Computed properties of Ge5Se6 (C2/m)

The starting structure is a calculated one from the Alexandria database (agm003292692).

The geometry is from PBEsol (GPAW, 400 eV cutoff) under symmetry constraints. Values from the machine-learned potential PET-OMat-S, r2SCAN (VASP) and r2SCAN-L (VASP) follow a separate relaxation.

Computing times, on virtual CPUs of a shared AMD EPYC server
Method | k-points | One run
PBEsol (GPAW) | 6×6×5 | 3.1 min on 2 CPUs
r2SCAN (VASP) | 6×6×5 | not given
r2SCAN-L (VASP) | 6×6×5 | not given
HSE06 (VASP) | 6×6×6 | not given
PET-OMat-S | n/a | under 1 s on 1 CPU
One run is the wall time to compute the 11-atom cell from scratch, at fixed geometry with those k-points, plus any analysis of its bands, orbitals and charges, which differs between methods. HSE06 (VASP) takes its exact exchange from every second k-point along each axis.

r2SCAN-L is an orbital-free form of r2SCAN, which takes the density's Laplacian in place of the kinetic energy density. The density of states is a broadened average over interpolated bands, and can be 20% or more from the value at the Fermi level itself. The k-mesh alone can make changes of about 3% in the density of states, so its trend here is hardly resolved.

data_Ge5Se6
_symmetry_space_group_name_H-M 'C2/m'
_symmetry_Int_Tables_number 12
_cell_length_a 6.607
_cell_length_b 11.52
_cell_length_c 6.685
_cell_angle_alpha 90
_cell_angle_beta 109.47
_cell_angle_gamma 90
loop_
_atom_site_label
_atom_site_fract_x
_atom_site_fract_y
_atom_site_fract_z
Ge1 0 0 0
Ge2 0 0.3257 0
Ge3 0 0.1603 0.5
Se1 0.2469 0 0.7489
Se2 0.2492 0.1673 0.2498

Method | Formation energy (eV/atom) | Bulk modulus (GPa) | Density of states within 0.4 eV of E_F (states/eV per atom)
PBEsol | −0.234 | n/a | 0.41
PET-OMat-S | −0.199 | 37 | n/a
r2SCAN | −0.149 | n/a | 0.40
r2SCAN-L | −0.153 | n/a | 0.45

mBEEF in the program VASP has no result, as its relaxation didn't settle in 14 steps.

At 0 K, PET-OMat-S finds it unstable, with imaginary vibration at the zone centre (down to 26i cm⁻¹).